Relaxed structures: SnS2

In SnS2, every Sn atom was replaced by Mo or Pb. Each began in the structure of SnS2, and the atoms and the lattice relaxed within its symmetry.

SnS2 (P63mc), relaxed in r2SCAN+rVV10 (VASP):
{"group": "P6_3mc", "cell": {"a": 3.662, "c": 11.925}, "sites": [["S", "2a", 0, 0, 0.1228], ["S", "2b", "1/3", "2/3", 0.3772], ["Sn", "2b", "1/3", "2/3", 0]]}

SnS2 (P63mc), relaxed in LDA (SIESTA):
{"group": "P6_3mc", "cell": {"a": 3.661, "c": 11.096}, "sites": [["S", "2a", 0, 0, 0.1341], ["S", "2b", "1/3", "2/3", 0.3662], ["Sn", "2b", "1/3", "2/3", 0.9997]]}

MoS2 (P63mc), unstable to distortion according to a learned potential, relaxed in r2SCAN+rVV10 (VASP):
{"group": "P6_3mc", "cell": {"a": 3.207, "c": 11.994}, "sites": [["Mo", "2b", "1/3", "2/3", 0], ["S", "2a", 0, 0, 0.1298], ["S", "2b", "1/3", "2/3", 0.3702]]}

PbS2 (P63mc), relaxed in r2SCAN+rVV10 (VASP):
{"group": "P6_3mc", "cell": {"a": 3.824, "c": 11.489}, "sites": [["Pb", "2b", "1/3", "2/3", 0.9998], ["S", "2a", 0, 0, 0.1336], ["S", "2b", "1/3", "2/3", 0.3666]]}

PbS2 (P63mc), relaxed in rev-vdW-DF2 (VASP):
{"group": "P6_3mc", "cell": {"a": 3.886, "c": 10.855}, "sites": [["Pb", "2b", "1/3", "2/3", 0.999], ["S", "2a", 0, 0, 0.1449], ["S", "2b", "1/3", "2/3", 0.3561]]}

PbS2 (P63mc), relaxed in LDA (SIESTA) (doubtful: it relaxed to a cell whose proportions differ from the given one's by over 8%):
{"group": "P6_3mc", "cell": {"a": 3.883, "c": 10.255}, "sites": [["Pb", "2b", "1/3", "2/3", 0.998], ["S", "2a", 0, 0, 0.1561], ["S", "2b", "1/3", "2/3", 0.3458]]}

PbS2 (P63mc), held on the lattice of SnS2, relaxed in r2SCAN+rVV10 (VASP):
{"group": "P6_3mc", "cell": {"a": 3.662, "c": 11.92}, "sites": [["Pb", "2b", "1/3", "2/3", 0.9999], ["S", "2a", 0, 0, 0.1333], ["S", "2b", "1/3", "2/3", 0.3667]]}

PbS2 (P63mc), held on the lattice of SnS2, relaxed in rev-vdW-DF2 (VASP):
{"group": "P6_3mc", "cell": {"a": 3.686, "c": 11.769}, "sites": [["Pb", "2b", "1/3", "2/3", 0.9998], ["S", "2a", 0, 0, 0.1379], ["S", "2b", "1/3", "2/3", 0.3623]]}

PbS2 (P63mc), held on the lattice of SnS2, relaxed in LDA (SIESTA):
{"group": "P6_3mc", "cell": {"a": 3.661, "c": 11.106}, "sites": [["Pb", "2b", "1/3", "2/3", 0.9992], ["S", "2a", 0, 0, 0.1504], ["S", "2b", "1/3", "2/3", 0.3504]]}
